Relaxed structures: CaTlI3

Sheets with different numbers of layers were taken from layered CaTlI3, stacked as in the bulk. Each sheet stands free in vacuum, and its atoms and in-plane lattice relaxed.

CaTlI3 (P21/m), relaxed in r2SCAN+rVV10:
{"group": "P2_1/m", "cell": {"a": 9.198, "b": 4.588, "c": 9.749, "beta": 96.4}, "sites": [["Ca", "2e", 0.1569, 0.75, 0.6552], ["I", "2e", 0.078, 0.75, 0.3265], ["I", "2e", 0.2897, 0.75, 0.9554], ["I", "2e", 0.3707, 0.25, 0.6024], ["Tl", "2e", 0.3834, 0.25, 0.2041]]}

CaTlI3 (P21/m), relaxed in rVV10:
{"group": "P2_1/m", "cell": {"a": 9.174, "b": 4.619, "c": 9.802, "beta": 95.85}, "sites": [["Ca", "2e", 0.1553, 0.75, 0.6556], ["I", "2e", 0.0814, 0.75, 0.3262], ["I", "2e", 0.2825, 0.75, 0.9559], ["I", "2e", 0.3711, 0.25, 0.6019], ["Tl", "2e", 0.3831, 0.25, 0.2037]]}

A sheet of CaTlI3 (P21/m), 1 layer, relaxed in r2SCAN+rVV10:
10
Lattice="12.7299 0 0 0 4.4996 0 0 0 17.3948" pbc="T T F"
I 6.217 3.375 6.451
Tl 8.999 1.125 6.607
I 2.383 1.125 7.056
I 11.298 3.375 7.647
Ca 5.213 1.125 8.398
Ca 1.378 3.375 8.997
I 8.022 1.125 9.748
I 4.208 3.375 10.339
Tl 10.321 3.375 10.788
I 0.373 1.125 10.944

A sheet of CaTlI3 (P21/m), 1 layer, relaxed in rVV10:
10
Lattice="12.8045 0 0 0 4.5223 0 0 0 17.3948" pbc="T T F"
I 6.237 3.392 6.445
Tl 9.032 1.131 6.628
I 2.409 1.131 7.028
I 11.401 3.392 7.569
Ca 5.236 1.131 8.415
Ca 1.393 3.392 8.979
I 8.033 1.131 9.826
I 4.22 3.392 10.367
Tl 10.402 3.392 10.767
I 0.392 1.131 10.95

A sheet of CaTlI3 (P21/m), 2 layers, relaxed in r2SCAN+rVV10:
20
Lattice="12.6987 0 0 0 4.5558 0 0 0 24.4458" pbc="T T F"
I 6.097 3.417 6.593
Tl 8.862 1.139 6.694
I 2.431 1.139 6.92
I 11.099 3.417 7.609
Ca 5.156 1.139 8.505
Ca 1.261 3.417 8.715
I 7.919 1.139 9.887
I 3.981 3.417 10.395
I 0.306 1.139 10.611
Tl 10.236 3.417 11.029
Tl 2.913 1.139 13.417
I 0.144 3.417 13.835
I 9.168 1.139 14.051
I 5.23 3.417 14.559
Ca 11.888 1.139 15.73
Ca 7.993 3.417 15.941
I 2.05 1.139 16.837
I 10.718 3.417 17.526
Tl 4.286 3.417 17.752
I 7.052 1.139 17.853

A sheet of CaTlI3 (P21/m), 2 layers, relaxed in rVV10:
20
Lattice="12.7808 0 0 0 4.5733 0 0 0 24.4458" pbc="T T F"
I 6.171 3.43 6.573
Tl 8.952 1.143 6.713
I 2.502 1.143 6.889
I 11.246 3.43 7.563
Ca 5.228 1.143 8.509
Ca 1.327 3.43 8.7
I 7.97 1.143 9.949
I 4.047 3.43 10.413
I 0.358 1.143 10.612
Tl 10.335 3.43 11.032
Tl 2.899 1.143 13.414
I 0.095 3.43 13.834
I 9.186 1.143 14.032
I 5.263 3.43 14.497
Ca 11.906 1.143 15.746
Ca 8.006 3.43 15.937
I 1.988 1.143 16.883
I 10.732 3.43 17.556
Tl 4.282 3.43 17.733
I 7.063 1.143 17.873

A sheet of CaTlI3 (P21/m), 3 layers, relaxed in r2SCAN+rVV10:
30
Lattice="12.689 0 0 0 4.561 0 0 0 31.4967" pbc="T T F"
I 6.121 3.421 6.569
Tl 8.886 1.14 6.66
I 2.441 1.14 6.913
I 11.127 3.421 7.584
Ca 5.172 1.14 8.482
Ca 1.291 3.421 8.72
I 7.943 1.14 9.845
I 4.011 3.421 10.376
I 0.323 1.14 10.618
Tl 10.252 3.421 10.974
Tl 2.85 1.14 13.457
I 0.065 3.421 13.872
I 9.162 1.14 13.965
I 5.057 3.421 14.59
Ca 7.871 3.421 15.744
Ca 11.837 1.14 15.753
I 1.962 1.14 16.907
I 10.546 3.421 17.531
I 6.954 1.14 17.625
Tl 4.169 3.421 18.04
Tl 9.456 1.14 20.523
I 6.696 3.421 20.879
I 3.008 1.14 21.121
I 11.765 3.421 21.652
Ca 5.728 1.14 22.777
Ca 1.847 3.421 23.015
I 8.581 1.14 23.913
I 4.578 3.421 24.584
Tl 10.822 3.421 24.837
I 0.898 1.14 24.928

A sheet of CaTlI3 (P21/m), 3 layers, relaxed in rVV10:
30
Lattice="12.7801 0 0 0 4.5838 0 0 0 31.4967" pbc="T T F"
I 6.2 3.438 6.575
Tl 8.981 1.146 6.702
I 2.521 1.146 6.898
I 11.285 3.438 7.545
Ca 5.248 1.146 8.508
Ca 1.359 3.438 8.713
I 7.998 1.146 9.932
I 4.078 3.438 10.414
I 0.379 1.146 10.625
Tl 10.368 3.438 10.986
Tl 2.874 1.146 13.452
I 9.238 1.146 13.944
I 0.06 3.438 13.87
I 5.125 3.438 14.549
Ca 7.936 3.438 15.731
Ca 11.913 1.146 15.766
I 1.944 1.146 16.948
I 7.009 1.146 17.627
I 10.612 3.438 17.552
Tl 4.195 3.438 18.045
Tl 9.482 1.146 20.511
I 6.691 3.438 20.872
I 2.992 1.146 21.083
I 11.851 3.438 21.564
Ca 5.71 1.146 22.783
Ca 1.821 3.438 22.988
I 8.565 1.146 23.952
I 4.549 3.438 24.599
Tl 10.869 3.438 24.795
I 0.87 1.146 24.922

A sheet of CaTlI3 (P21/m), 4 layers, relaxed in r2SCAN+rVV10:
40
Lattice="12.6865 0 0 0 4.5662 0 0 0 38.5477" pbc="T T F"
I 6.121 3.425 6.572
Tl 8.885 1.142 6.663
I 2.443 1.142 6.912
I 11.125 3.425 7.582
Ca 5.173 1.142 8.483
Ca 1.291 3.425 8.716
I 7.942 1.142 9.848
I 4.01 3.425 10.375
I 0.324 1.142 10.613
Tl 10.251 3.425 10.975
Tl 2.851 1.142 13.446
I 0.064 3.425 13.863
I 9.154 1.142 13.965
I 5.071 3.425 14.572
Ca 11.83 1.142 15.743
Ca 7.877 3.425 15.752
I 1.965 1.142 16.882
I 10.549 3.425 17.524
I 6.952 1.142 17.635
Tl 4.178 3.425 17.993
Tl 9.408 1.142 20.555
I 6.634 3.425 20.913
I 3.037 1.142 21.024
I 11.62 3.425 21.666
Ca 5.709 1.142 22.796
Ca 1.756 3.425 22.804
I 8.515 1.142 23.975
I 4.432 3.425 24.583
I 0.835 1.142 24.685
Tl 10.735 3.425 25.101
Tl 3.335 1.142 27.573
I 0.575 3.425 27.935
I 9.575 1.142 28.173
I 5.644 3.425 28.699
Ca 12.294 1.142 29.831
Ca 8.413 3.425 30.065
I 2.461 1.142 30.965
I 11.143 3.425 31.635
Tl 4.701 3.425 31.885
I 7.464 1.142 31.975

A sheet of CaTlI3 (P21/m), 4 layers, relaxed in rVV10:
40
Lattice="12.7758 0 0 0 4.5897 0 0 0 38.5477" pbc="T T F"
I 6.198 3.442 6.58
Tl 8.979 1.147 6.706
I 2.519 1.147 6.902
I 11.279 3.442 7.549
Ca 5.247 1.147 8.511
Ca 1.358 3.442 8.716
I 7.997 1.147 9.937
I 4.077 3.442 10.416
I 0.379 1.147 10.625
Tl 10.364 3.442 10.992
Tl 2.879 1.147 13.446
I 9.234 1.147 13.949
I 0.064 3.442 13.868
I 5.144 3.442 14.535
Ca 7.947 3.442 15.744
Ca 11.91 1.147 15.764
I 1.953 1.147 16.929
I 7.015 1.147 17.641
I 10.62 3.442 17.554
Tl 4.215 3.442 17.997
Tl 9.466 1.147 20.55
I 6.666 3.442 20.907
I 3.061 1.147 20.994
I 11.728 3.442 21.619
Ca 5.734 1.147 22.804
Ca 1.772 3.442 22.784
I 8.538 1.147 24.013
I 4.448 3.442 24.599
I 0.841 1.147 24.68
Tl 10.803 3.442 25.101
Tl 3.318 1.147 27.556
I 0.527 3.442 27.922
I 9.604 1.147 28.132
I 5.685 3.442 28.611
Ca 12.323 1.147 29.832
Ca 8.434 3.442 30.037
I 2.402 1.147 30.999
I 11.162 3.442 31.646
Tl 4.703 3.442 31.842
I 7.483 1.147 31.968
